Relaxed structures: Ta3Mn

One point defect at a time was put into Ta3Mn: Mn vacancy; Ta-on-Mn antisite; Mn-on-Ta antisite. The perfect cell has 32 atoms. Its lattice was held, and the atoms relaxed.

A neutral Mn vacancy in Ta3Mn (Pm-3n), 32-atom cell, relaxed in r2SCAN:
{"group": "Im-3", "cell": {"a": 10.133}, "sites": [["Mn", "6b", 0, 0, 0.5], ["Mn", "8c", 0.25, 0.25, 0.25], ["Ta", "24g", 0, 0.1249, 0.2567], ["Ta", "24g", 0, 0.3737, 0.2517]]}

A neutral Mn vacancy in Ta3Mn (Pm-3n), 32-atom cell, relaxed in PBEsol:
{"group": "Im-3", "cell": {"a": 10.078}, "sites": [["Mn", "6b", 0, 0, 0.5], ["Mn", "8c", 0.25, 0.25, 0.25], ["Ta", "24g", 0, 0.1251, 0.2558], ["Ta", "24g", 0, 0.3741, 0.2511]]}

A neutral Ta-on-Mn antisite in Ta3Mn (Pm-3n), 32-atom cell, relaxed in r2SCAN:
{"group": "Im-3", "cell": {"a": 10.133}, "sites": [["Mn", "6b", 0, 0, 0.5], ["Mn", "8c", 0.25, 0.25, 0.25], ["Ta", "2a", 0, 0, 0], ["Ta", "24g", 0, 0.1273, 0.2555], ["Ta", "24g", 0, 0.376, 0.2492]]}

A neutral Ta-on-Mn antisite in Ta3Mn (Pm-3n), 32-atom cell, relaxed in PBEsol:
{"group": "Im-3", "cell": {"a": 10.078}, "sites": [["Mn", "6b", 0, 0, 0.5], ["Mn", "8c", 0.25, 0.25, 0.25], ["Ta", "2a", 0, 0, 0], ["Ta", "24g", 0, 0.127, 0.2556], ["Ta", "24g", 0, 0.3757, 0.2494]]}

A neutral Mn-on-Ta antisite in Ta3Mn (Pm-3n), 32-atom cell, relaxed in r2SCAN:
{"group": "I-4m2", "cell": {"a": 10.133, "c": 10.133}, "sites": [["Mn", "2a", 0, 0, 0], ["Mn", "8i", 0, 0.2464, 0.8759], ["Mn", "8i", 0, 0.2483, 0.3746], ["Ta", "2b", 0, 0, 0.5], ["Ta", "2c", 0, 0.5, 0.25], ["Ta", "2d", 0, 0.5, 0.75], ["Ta", "4e", 0, 0, 0.2361], ["Ta", "4f", 0, 0.5, 0.5012], ["Ta", "16j", 0.1246, 0.2491, 0.1242], ["Ta", "16j", 0.1251, 0.2478, 0.6263]]}

A neutral Mn-on-Ta antisite in Ta3Mn (Pm-3n), 32-atom cell, relaxed in PBEsol:
{"group": "I-4m2", "cell": {"a": 10.078, "c": 10.078}, "sites": [["Mn", "2a", 0, 0, 0], ["Mn", "8i", 0, 0.2466, 0.8759], ["Mn", "8i", 0, 0.2486, 0.3747], ["Ta", "2b", 0, 0, 0.5], ["Ta", "2c", 0, 0.5, 0.25], ["Ta", "2d", 0, 0.5, 0.75], ["Ta", "4e", 0, 0, 0.2369], ["Ta", "4f", 0, 0.5, 0.5006], ["Ta", "16j", 0.1246, 0.2487, 0.1243], ["Ta", "16j", 0.1251, 0.2483, 0.626]]}
